Relaxed structures: TiWP2

In TiWP2, every W atom was replaced by Nb or Mo. Each began in the structure of TiWP2, and the atoms and the lattice relaxed within its symmetry.

TiWP2 (P-3m1), relaxed in SOGGA (VASP):
{"group": "P-3m1", "cell": {"a": 3.165, "c": 6.547}, "sites": [["P", "2d", "1/3", "2/3", 0.2499], ["Ti", "1a", 0, 0, 0], ["W", "1b", 0, 0, 0.5]]}

TiWP2 (P-3m1), relaxed in PBEsol+SOC (VASP):
{"group": "P-3m1", "cell": {"a": 3.185, "c": 6.536}, "sites": [["P", "2d", "1/3", "2/3", 0.2501], ["Ti", "1a", 0, 0, 0], ["W", "1b", 0, 0, 0.5]]}

TiWP2 (P-3m1), relaxed in MS2 (GPAW):
{"group": "P-3m1", "cell": {"a": 3.207, "c": 6.564}, "sites": [["P", "2d", "1/3", "2/3", 0.2518], ["Ti", "1a", 0, 0, 0], ["W", "1b", 0, 0, 0.5]]}

TiWP2 (P-3m1), relaxed in optB88-vdW (CP2K):
{"group": "P-3m1", "cell": {"a": 3.255, "c": 6.53}, "sites": [["P", "2d", "1/3", "2/3", 0.2507], ["Ti", "1a", 0, 0, 0], ["W", "1b", 0, 0, 0.5]]}

TiNbP2 (P-3m1), relaxed in PBEsol (our DFT code):
{"group": "P-3m1", "cell": {"a": 3.309, "c": 6.467}, "sites": [["Nb", "1b", 0, 0, 0.5], ["P", "2d", "1/3", "2/3", 0.2444], ["Ti", "1a", 0, 0, 0]]}

TiNbP2 (P-3m1), relaxed in SOGGA (VASP):
{"group": "P-3m1", "cell": {"a": 3.28, "c": 6.493}, "sites": [["Nb", "1b", 0, 0, 0.5], ["P", "2d", "1/3", "2/3", 0.2446], ["Ti", "1a", 0, 0, 0]]}

TiNbP2 (P-3m1), relaxed in PBEsol+SOC (VASP):
{"group": "P-3m1", "cell": {"a": 3.314, "c": 6.481}, "sites": [["Nb", "1b", 0, 0, 0.5], ["P", "2d", "1/3", "2/3", 0.2438], ["Ti", "1a", 0, 0, 0]]}

TiNbP2 (P-3m1), relaxed in MS2 (GPAW):
{"group": "P-3m1", "cell": {"a": 3.352, "c": 6.468}, "sites": [["Nb", "1b", 0, 0, 0.5], ["P", "2d", "1/3", "2/3", 0.2448], ["Ti", "1a", 0, 0, 0]]}

TiNbP2 (P-3m1), relaxed in HSE06 (our DFT code):
{"group": "P-3m1", "cell": {"a": 3.335, "c": 6.433}, "sites": [["Nb", "1b", 0, 0, 0.5], ["P", "2d", "1/3", "2/3", 0.2444], ["Ti", "1a", 0, 0, 0]]}

TiNbP2 (P-3m1), relaxed in HISS (our DFT code):
{"group": "P-3m1", "cell": {"a": 3.333, "c": 6.385}, "sites": [["Nb", "1b", 0, 0, 0.5], ["P", "2d", "1/3", "2/3", 0.2437], ["Ti", "1a", 0, 0, 0]]}

TiNbP2 (P-3m1), relaxed in optB88-vdW (CP2K):
{"group": "P-3m1", "cell": {"a": 3.408, "c": 6.416}, "sites": [["Nb", "1b", 0, 0, 0.5], ["P", "2d", "1/3", "2/3", 0.2434], ["Ti", "1a", 0, 0, 0]]}

TiMoP2 (P-3m1), relaxed in r2SCAN (our DFT code):
{"group": "P-3m1", "cell": {"a": 3.248, "c": 6.471}, "sites": [["Mo", "1b", 0, 0, 0.5], ["P", "2d", "1/3", "2/3", 0.251], ["Ti", "1a", 0, 0, 0]]}

TiMoP2 (P-3m1), relaxed in PBEsol (our DFT code):
{"group": "P-3m1", "cell": {"a": 3.188, "c": 6.515}, "sites": [["Mo", "1b", 0, 0, 0.5], ["P", "2d", "1/3", "2/3", 0.2508], ["Ti", "1a", 0, 0, 0]]}

TiMoP2 (P-3m1), relaxed in SOGGA (VASP):
{"group": "P-3m1", "cell": {"a": 3.164, "c": 6.534}, "sites": [["Mo", "1b", 0, 0, 0.5], ["P", "2d", "1/3", "2/3", 0.2509], ["Ti", "1a", 0, 0, 0]]}

TiMoP2 (P-3m1), relaxed in PBEsol+SOC (VASP):
{"group": "P-3m1", "cell": {"a": 3.188, "c": 6.518}, "sites": [["Mo", "1b", 0, 0, 0.5], ["P", "2d", "1/3", "2/3", 0.251], ["Ti", "1a", 0, 0, 0]]}

TiMoP2 (P-3m1), relaxed in MS2 (GPAW):
{"group": "P-3m1", "cell": {"a": 3.221, "c": 6.544}, "sites": [["Mo", "1b", 0, 0, 0.5], ["P", "2d", "1/3", "2/3", 0.2512], ["Ti", "1a", 0, 0, 0]]}

TiMoP2 (P-3m1), relaxed in HSE06 (our DFT code):
{"group": "P-3m1", "cell": {"a": 3.198, "c": 6.5}, "sites": [["Mo", "1b", 0, 0, 0.5], ["P", "2d", "1/3", "2/3", 0.2513], ["Ti", "1a", 0, 0, 0]]}

TiMoP2 (P-3m1), relaxed in HISS (our DFT code):
{"group": "P-3m1", "cell": {"a": 3.189, "c": 6.467}, "sites": [["Mo", "1b", 0, 0, 0.5], ["P", "2d", "1/3", "2/3", 0.2508], ["Ti", "1a", 0, 0, 0]]}

TiMoP2 (P-3m1), relaxed in optB88-vdW (CP2K):
{"group": "P-3m1", "cell": {"a": 3.269, "c": 6.514}, "sites": [["Mo", "1b", 0, 0, 0.5], ["P", "2d", "1/3", "2/3", 0.2498], ["Ti", "1a", 0, 0, 0]]}

TiNbP2 (P-3m1), held on the lattice of TiWP2, relaxed in r2SCAN (our DFT code):
{"group": "P-3m1", "cell": {"a": 3.236, "c": 6.497}, "sites": [["Nb", "1b", 0, 0, 0.5], ["P", "2d", "1/3", "2/3", 0.2435], ["Ti", "1a", 0, 0, 0]]}

TiNbP2 (P-3m1), held on the lattice of TiWP2, relaxed in PBEsol (our DFT code):
{"group": "P-3m1", "cell": {"a": 3.186, "c": 6.532}, "sites": [["Nb", "1b", 0, 0, 0.5], ["P", "2d", "1/3", "2/3", 0.2434], ["Ti", "1a", 0, 0, 0]]}

TiNbP2 (P-3m1), held on the lattice of TiWP2, relaxed in SOGGA (VASP):
{"group": "P-3m1", "cell": {"a": 3.165, "c": 6.547}, "sites": [["Nb", "1b", 0, 0, 0.5], ["P", "2d", "1/3", "2/3", 0.2436], ["Ti", "1a", 0, 0, 0]]}

TiNbP2 (P-3m1), held on the lattice of TiWP2, relaxed in PBEsol+SOC (VASP):
{"group": "P-3m1", "cell": {"a": 3.185, "c": 6.536}, "sites": [["Nb", "1b", 0, 0, 0.5], ["P", "2d", "1/3", "2/3", 0.2428], ["Ti", "1a", 0, 0, 0]]}

TiNbP2 (P-3m1), held on the lattice of TiWP2, relaxed in MS2 (GPAW):
{"group": "P-3m1", "cell": {"a": 3.207, "c": 6.564}, "sites": [["Nb", "1b", 0, 0, 0.5], ["P", "2d", "1/3", "2/3", 0.2441], ["Ti", "1a", 0, 0, 0]]}

TiNbP2 (P-3m1), held on the lattice of TiWP2, relaxed in HSE06 (our DFT code):
{"group": "P-3m1", "cell": {"a": 3.195, "c": 6.527}, "sites": [["Nb", "1b", 0, 0, 0.5], ["P", "2d", "1/3", "2/3", 0.2436], ["Ti", "1a", 0, 0, 0]]}

TiNbP2 (P-3m1), held on the lattice of TiWP2, relaxed in HISS (our DFT code):
{"group": "P-3m1", "cell": {"a": 3.185, "c": 6.495}, "sites": [["Nb", "1b", 0, 0, 0.5], ["P", "2d", "1/3", "2/3", 0.243], ["Ti", "1a", 0, 0, 0]]}

TiNbP2 (P-3m1), held on the lattice of TiWP2, relaxed in optB88-vdW (CP2K):
{"group": "P-3m1", "cell": {"a": 3.255, "c": 6.53}, "sites": [["Nb", "1b", 0, 0, 0.5], ["P", "2d", "1/3", "2/3", 0.2426], ["Ti", "1a", 0, 0, 0]]}
